Magnetic moments of CsVS2O6 (Cc)

The starting structure is that of RbScSe2O6 (P63mc), with Sc replaced by V, Rb replaced by Cs, and Se replaced by S.

VASP relaxed the atoms and the lattice in PBE+U, with PBE PAW potentials (O, S, V_pv, Cs_sv), a 520 eV cutoff, Gaussian smearing of 0.05 eV, U = 3.25 eV on V d and 5×5×2 k-points along the computed cell's own vectors. r2SCAN was run once at that geometry, with no U, from the same starting spins. The spins are collinear and spin–orbit coupling is left out, so no moment has an orbital part. An atom's moment is the part within a sphere round it, so the atoms' moments needn't add up to the cell's. In a test, such moments on V to Ni lay typically 0.2 to 0.4 μB from measured ordered moments. In a test, a search of spin orders like the one below ended with antiparallel spins for three in four known antiferromagnets, and with parallel ones for seven in eight ferromagnets.

Computing times, on virtual CPUs of a shared Intel Xeon server
Method | k-points | Work | Runs | Total CPU time
PBE+U (VASP) | 5×5×2 | 1 cell of 20 atoms, relaxed | 18 | 10 h
r2SCAN (VASP) | 5×5×2 | 1 cell of 20 atoms, fixed geometry | 1 | 2.1 h
A total includes any relaxation, mostly from another method's geometry, and further runs for band edges, spin states, other properties or references, whose cells and meshes can differ.

The atoms moved far, or the cell changed much in shape, as it relaxed. So its bonds may not be those of the starting structure. The PBE+U formation energy is against the pure elements, each relaxed by the same method but with no U on V. It includes the fitted corrections of Wang et al. (2021) that the Materials Project uses: −0.687 eV for each O and −1.700 eV for each V. In a test on known compounds, such values lay typically 0.05 eV per atom from measured enthalpies, and over 0.18 in one case of ten. It doesn't show whether the crystal is stable against other compounds.

Net spin moment of the 20-atom cell: PBE+U gives 4.00 μB, r2SCAN gives 4.00 μB
Formation energy: PBE+U gives −2.029 eV/atom
Volume: PBE+U gives 17.63 Å³ per atom

In PBE+U the state given has parallel spins, and a gap at the computed k-points. Its spins started with sizes of 3 μB on V. The crystal was first relaxed from a start with parallel spins, and one other pattern of signs was then tried at that geometry. The first state was taken further. The other had antiparallel spins that cancel, and lay within 1 meV per atom of V of it, above or below. So small a difference leaves the true order open. While the symmetry was kept, the lowest of these states had partly filled d levels and no gap. So it was relaxed again with no symmetry, which lets the d orbitals fill otherwise. That lowered it by 46 meV per atom, and gave the structure and values here. The orders weren't compared again. Any distortions of under 0.02 Å were then averaged out. The crystal started in the space group P63mc and ended in Cc. That change may belong to this one state at 0 K, and need not be seen in a sample.

The crystal is monoclinic (Cc). Its 20-atom cell in POSCAR format:
CsVS2O6
1.0
5.3099 0.0141 -0.0195
-2.6427 4.6055 -0.0195
-0.0524 -0.0907 14.3947
O S V Cs
12 4 2 2
Direct
0.4955 0.9787 0.3003
0.5144 0.4953 0.8
0.0353 0.5162 0.3106
0.5174 0.0341 0.8106
0.4965 0.5132 0.3
0.9798 0.4944 0.8003
0.8374 0.6929 0.4738
0.1512 0.8353 0.9738
0.2969 0.1511 0.4725
0.1522 0.2957 0.9725
0.8365 0.15 0.4738
0.6941 0.8362 0.9738
0.3302 0.6634 0.2641
0.6646 0.3291 0.7641
0.9909 0.9966 0.426
0.9978 0.9898 0.926
0.6635 0.3324 0.3885
0.3336 0.6623 0.8885
0.3303 0.6698 0.6021
0.6709 0.3291 0.1021

Spin moments in μB, in the same order of atoms:
PBE+U: 0.00 0.00 0.00 0.00 0.00 0.00 −0.01 −0.01 0.00 0.00 −0.01 −0.01 0.00 0.00 0.01 0.01 1.90 1.90 0.00 0.00
r2SCAN: 0.00 0.00 0.01 0.01 0.00 0.00 −0.01 −0.01 0.00 0.00 −0.01 −0.01 0.00 0.00 0.01 0.01 1.86 1.86 0.00 0.00